Relaxed structures: BaTlSb

Films of BaTlSb were cut with (10-10) or (11-20) faces. Each has the bulk's composition, and bare surfaces. Indices refer to the conventional cell of the ordered crystal (P63mc). The in-plane lattice was held at the bulk's, and all atoms relaxed.

BaTlSb (P63mc), relaxed in r2SCAN:
{"group": "P6_3mc", "cell": {"a": 4.924, "c": 11.163}, "sites": [["Ba", "2b", "1/3", "2/3", 0.0015], ["Sb", "2b", "1/3", "2/3", 0.3284], ["Tl", "2a", 0, 0, 0.2068]]}

The (10-10) surface of BaTlSb (P63mc), 12.6 Å film, relaxed in HSE06:
18
Lattice="4.9105 0 0 0 11.1876 0 0 0 24.1653" pbc="T T F"
Sb 0 2.163 6.442
Ba 0 5.423 6.356
Tl 2.455 7.642 7.358
Tl 2.455 3.37 7.766
Ba 0 0.244 9.168
Sb 0 7.785 9.196
Sb 2.455 2.119 10.667
Ba 2.455 5.732 10.696
Tl 0 3.446 12.093
Tl 0 9.04 12.073
Ba 2.455 0.138 13.469
Sb 2.455 7.713 13.498
Sb 0 2.191 14.969
Ba 0 5.838 14.998
Tl 2.455 8.964 16.399
Tl 2.455 2.048 16.808
Sb 0 7.757 17.723
Ba 0 11.017 17.81

The (10-10) surface of BaTlSb (P63mc), 12.6 Å film, relaxed in r2SCAN:
18
Lattice="4.9236 0 0 0 11.1627 0 0 0 24.1653" pbc="T T F"
Ba 0 5.44 6.34
Sb 0 2.166 6.421
Tl 2.462 7.629 7.365
Tl 2.462 3.381 7.754
Ba 0 0.228 9.149
Sb 0 7.75 9.208
Sb 2.462 2.096 10.657
Ba 2.462 5.705 10.695
Tl 0 3.444 12.083
Tl 0 9.025 12.083
Ba 2.462 0.123 13.47
Sb 2.462 7.678 13.508
Sb 0 2.168 14.958
Ba 0 5.809 15.016
Tl 2.462 8.963 16.411
Tl 2.462 2.048 16.8
Sb 0 7.748 17.744
Ba 0 11.022 17.825

The (11-20) surface of BaTlSb (P63mc), 9.7 Å film, relaxed in HSE06:
24
Lattice="11.1876 0 0 0 8.5052 0 0 0 20.2521" pbc="T T F"
Ba 11.117 1.204 6.442
Ba 5.523 7.302 6.442
Sb 7.631 1.372 6.511
Sb 2.037 7.133 6.511
Tl 8.94 4.045 6.672
Tl 3.346 4.46 6.672
Sb 1.83 2.83 8.8
Sb 7.424 5.675 8.8
Ba 5.602 2.755 8.883
Ba 0.008 5.75 8.883
Tl 8.809 0.006 8.975
Tl 3.215 8.499 8.975
Tl 3.215 4.246 11.277
Tl 8.809 4.259 11.277
Ba 0.008 1.497 11.369
Ba 5.602 7.008 11.369
Sb 7.424 1.423 11.452
Sb 1.83 7.082 11.452
Tl 3.346 0.208 13.58
Tl 8.94 8.298 13.58
Sb 2.037 2.881 13.741
Sb 7.631 5.624 13.741
Ba 5.523 3.049 13.811
Ba 11.117 5.456 13.811

The (11-20) surface of BaTlSb (P63mc), 9.7 Å film, relaxed in PBEsol:
24
Lattice="11.0137 0 0 0 8.3739 0 0 0 20.2521" pbc="T T F"
Ba 10.939 1.21 6.478
Sb 7.496 1.355 6.54
Sb 1.989 7.019 6.54
Ba 5.433 7.164 6.478
Tl 8.839 3.974 6.772
Tl 3.332 4.4 6.772
Sb 1.793 2.779 8.828
Sb 7.299 5.595 8.828
Ba 5.501 2.708 8.899
Ba 11.007 5.666 8.899
Tl 8.679 0.016 8.989
Tl 3.172 8.358 8.989
Tl 3.172 4.171 11.263
Tl 8.679 4.203 11.263
Sb 7.299 1.408 11.424
Ba 11.007 1.479 11.353
Ba 5.501 6.895 11.353
Sb 1.793 6.966 11.424
Tl 3.332 0.213 13.48
Tl 8.839 8.161 13.48
Sb 1.989 2.832 13.712
Sb 7.496 5.542 13.712
Ba 5.433 2.977 13.774
Ba 10.939 5.397 13.774

The (11-20) surface of BaTlSb (P63mc), 9.7 Å film, relaxed in r2SCAN:
24
Lattice="11.1627 0 0 0 8.528 0 0 0 20.2521" pbc="T T F"
Ba 11.101 1.227 6.415
Ba 5.52 7.301 6.415
Sb 7.607 1.378 6.5
Sb 2.025 7.15 6.5
Tl 8.927 4.048 6.686
Tl 3.345 4.48 6.686
Sb 1.818 2.84 8.803
Sb 7.399 5.688 8.803
Ba 5.575 2.762 8.877
Ba 11.156 5.766 8.877
Tl 8.804 0.008 8.966
Tl 3.222 8.52 8.966
Tl 3.222 4.256 11.286
Tl 8.804 4.272 11.286
Sb 7.399 1.424 11.449
Ba 11.156 1.502 11.375
Ba 5.575 7.026 11.375
Sb 1.818 7.104 11.449
Tl 3.345 0.216 13.566
Tl 8.927 8.312 13.566
Sb 2.025 2.886 13.752
Ba 5.52 3.037 13.837
Ba 11.101 5.491 13.837
Sb 7.607 5.642 13.752
